Relaxed structures: HoNi4Au

In HoNi4Au, one Ho atom in 4 was replaced by Y or Lu. All runs used one cell of 24 atoms, in which the atoms and the lattice relaxed.

HoNi4Au (F-43m), spin-polarized, relaxed in PBEsol (our DFT code):
{"group": "F-43m", "cell": {"a": 6.854}, "sites": [["Au", "4c", 0.25, 0.25, 0.25], ["Ho", "4a", 0, 0, 0], ["Ni", "16e", 0.1244, 0.1244, 0.6244]]}

HoNi4Au (F-43m), spin-polarized, relaxed in r2SCAN (VASP):
{"group": "F-43m", "cell": {"a": 6.907}, "sites": [["Au", "4c", 0.25, 0.25, 0.25], ["Ho", "4a", 0, 0, 0], ["Ni", "16e", 0.1242, 0.1242, 0.6242]]}

HoNi4Au (F-43m), spin-polarized, relaxed in HSE06 (our DFT code):
{"group": "F-43m", "cell": {"a": 6.949}, "sites": [["Au", "4c", 0.25, 0.25, 0.25], ["Ho", "4a", 0, 0, 0], ["Ni", "16e", 0.1235, 0.1235, 0.6235]]}

Lu substituting for Ho in HoNi4Au (F-43m), 1 in 4, spin-polarized, relaxed in PBEsol (our DFT code):
{"group": "P-43m", "cell": {"a": 6.844}, "sites": [["Au", "4e", 0.2482, 0.2482, 0.2482], ["Ho", "3c", 0, 0.5, 0.5], ["Lu", "1a", 0, 0, 0], ["Ni", "4e", 0.3756, 0.3756, 0.6244], ["Ni", "12i", 0.1242, 0.1242, 0.6249]]}

Lu substituting for Ho in HoNi4Au (F-43m), 1 in 4, spin-polarized, relaxed in r2SCAN (VASP):
{"group": "P-43m", "cell": {"a": 6.896}, "sites": [["Au", "4e", 0.248, 0.248, 0.248], ["Ho", "3c", 0, 0.5, 0.5], ["Lu", "1a", 0, 0, 0], ["Ni", "4e", 0.3758, 0.3758, 0.6242], ["Ni", "12i", 0.1239, 0.1239, 0.6251]]}
